Relaxed structures: La6Co2Ni

In La6Co2Ni, every Ni atom was replaced by Mn, Pd or Pt. Each began in the structure of La6Co2Ni, and the atoms and the lattice relaxed within its symmetry.

La6Co2Ni (P-31m), relaxed in LDA (VASP):
{"group": "P-31m", "cell": {"a": 6.761, "c": 6.319}, "sites": [["Co", "2c", "1/3", "2/3", 0], ["La", "6k", 0, 0.3403, 0.2381], ["Ni", "1a", 0, 0, 0]]}

La6Co2Ni (P-31m), relaxed in SOGGA (VASP):
{"group": "P-31m", "cell": {"a": 6.81, "c": 6.395}, "sites": [["Co", "2c", "1/3", "2/3", 0], ["La", "6k", 0, 0.3402, 0.2369], ["Ni", "1a", 0, 0, 0]]}

La6Co2Ni (P-31m), relaxed in HSE06 (our DFT code):
{"group": "P-31m", "cell": {"a": 7.072, "c": 6.724}, "sites": [["Co", "2c", "1/3", "2/3", 0], ["La", "6k", 0, 0.3419, 0.2195], ["Ni", "1a", 0, 0, 0]]}

La6Co2Ni (P-31m), relaxed in HISS (our DFT code):
{"group": "P-31m", "cell": {"a": 7.085, "c": 6.77}, "sites": [["Co", "2c", "1/3", "2/3", 0], ["La", "6k", 0, 0.3424, 0.2185], ["Ni", "1a", 0, 0, 0]]}

La6Co2Mn (P-31m), unstable to distortion according to a learned potential, relaxed in PBEsol (our DFT code):
{"group": "P-31m", "cell": {"a": 6.854, "c": 6.282}, "sites": [["Co", "2c", "1/3", "2/3", 0], ["La", "6k", 0, 0.3297, 0.233], ["Mn", "1a", 0, 0, 0]]}

La6Co2Mn (P-31m), unstable to distortion according to a learned potential, relaxed in SOGGA (VASP):
{"group": "P-31m", "cell": {"a": 6.795, "c": 6.255}, "sites": [["Co", "2c", "1/3", "2/3", 0], ["La", "6k", 0, 0.3302, 0.2357], ["Mn", "1a", 0, 0, 0]]}

La6Co2Mn (P-31m), unstable to distortion according to a learned potential, relaxed in HSE06 (our DFT code):
{"group": "P-31m", "cell": {"a": 7.017, "c": 6.538}, "sites": [["Co", "2c", "1/3", "2/3", 0], ["La", "6k", 0, 0.3285, 0.2224], ["Mn", "1a", 0, 0, 0]]}

La6Co2Mn (P-31m), unstable to distortion according to a learned potential, relaxed in HISS (our DFT code):
{"group": "P-31m", "cell": {"a": 7.036, "c": 6.585}, "sites": [["Co", "2c", "1/3", "2/3", 0], ["La", "6k", 0, 0.3299, 0.2219], ["Mn", "1a", 0, 0, 0]]}

La6Co2Pd (P-31m), relaxed in PBEsol (our DFT code):
{"group": "P-31m", "cell": {"a": 6.966, "c": 6.468}, "sites": [["Co", "2c", "1/3", "2/3", 0], ["La", "6k", 0, 0.3521, 0.2356], ["Pd", "1a", 0, 0, 0]]}

La6Co2Pd (P-31m), relaxed in SOGGA (VASP):
{"group": "P-31m", "cell": {"a": 6.907, "c": 6.437}, "sites": [["Co", "2c", "1/3", "2/3", 0], ["La", "6k", 0, 0.352, 0.2383], ["Pd", "1a", 0, 0, 0]]}

La6Co2Pd (P-31m), relaxed in HSE06 (our DFT code):
{"group": "P-31m", "cell": {"a": 7.171, "c": 6.782}, "sites": [["Co", "2c", "1/3", "2/3", 0], ["La", "6k", 0, 0.3529, 0.2199], ["Pd", "1a", 0, 0, 0]]}

La6Co2Pd (P-31m), relaxed in HISS (our DFT code):
{"group": "P-31m", "cell": {"a": 7.183, "c": 6.826}, "sites": [["Co", "2c", "1/3", "2/3", 0], ["La", "6k", 0, 0.3535, 0.2192], ["Pd", "1a", 0, 0, 0]]}

La6Co2Pt (P-31m), relaxed in PBEsol (our DFT code):
{"group": "P-31m", "cell": {"a": 7.027, "c": 6.477}, "sites": [["Co", "2c", "1/3", "2/3", 0], ["La", "6k", 0, 0.3506, 0.2304], ["Pt", "1a", 0, 0, 0]]}

La6Co2Pt (P-31m), relaxed in LDA (VASP):
{"group": "P-31m", "cell": {"a": 6.922, "c": 6.351}, "sites": [["Co", "2c", "1/3", "2/3", 0], ["La", "6k", 0, 0.3517, 0.2356], ["Pt", "1a", 0, 0, 0]]}

La6Co2Pt (P-31m), relaxed in SOGGA (VASP):
{"group": "P-31m", "cell": {"a": 6.969, "c": 6.439}, "sites": [["Co", "2c", "1/3", "2/3", 0], ["La", "6k", 0, 0.3503, 0.2332], ["Pt", "1a", 0, 0, 0]]}

La6Co2Pt (P-31m), relaxed in HSE06 (our DFT code):
{"group": "P-31m", "cell": {"a": 7.185, "c": 6.767}, "sites": [["Co", "2c", "1/3", "2/3", 0], ["La", "6k", 0, 0.3503, 0.2185], ["Pt", "1a", 0, 0, 0]]}

La6Co2Pt (P-31m), relaxed in HISS (our DFT code):
{"group": "P-31m", "cell": {"a": 7.199, "c": 6.805}, "sites": [["Co", "2c", "1/3", "2/3", 0], ["La", "6k", 0, 0.3505, 0.2176], ["Pt", "1a", 0, 0, 0]]}

La6Co2Pt (P-31m), held on the lattice of La6Co2Ni, relaxed in r2SCAN (our DFT code):
{"group": "P-31m", "cell": {"a": 7.033, "c": 6.686}, "sites": [["Co", "2c", "1/3", "2/3", 0], ["La", "6k", 0, 0.3516, 0.2279], ["Pt", "1a", 0, 0, 0]]}

La6Co2Pt (P-31m), held on the lattice of La6Co2Ni, relaxed in PBEsol (our DFT code):
{"group": "P-31m", "cell": {"a": 6.87, "c": 6.426}, "sites": [["Co", "2c", "1/3", "2/3", 0], ["La", "6k", 0, 0.3513, 0.2393], ["Pt", "1a", 0, 0, 0]]}

La6Co2Pt (P-31m), held on the lattice of La6Co2Ni, relaxed in SOGGA (VASP):
{"group": "P-31m", "cell": {"a": 6.81, "c": 6.396}, "sites": [["Co", "2c", "1/3", "2/3", 0], ["La", "6k", 0, 0.3512, 0.2418], ["Pt", "1a", 0, 0, 0]]}

La6Co2Pt (P-31m), held on the lattice of La6Co2Ni, relaxed in HSE06 (our DFT code):
{"group": "P-31m", "cell": {"a": 7.072, "c": 6.725}, "sites": [["Co", "2c", "1/3", "2/3", 0], ["La", "6k", 0, 0.3508, 0.2235], ["Pt", "1a", 0, 0, 0]]}

La6Co2Pt (P-31m), held on the lattice of La6Co2Ni, relaxed in HISS (our DFT code):
{"group": "P-31m", "cell": {"a": 7.085, "c": 6.77}, "sites": [["Co", "2c", "1/3", "2/3", 0], ["La", "6k", 0, 0.3509, 0.2223], ["Pt", "1a", 0, 0, 0]]}
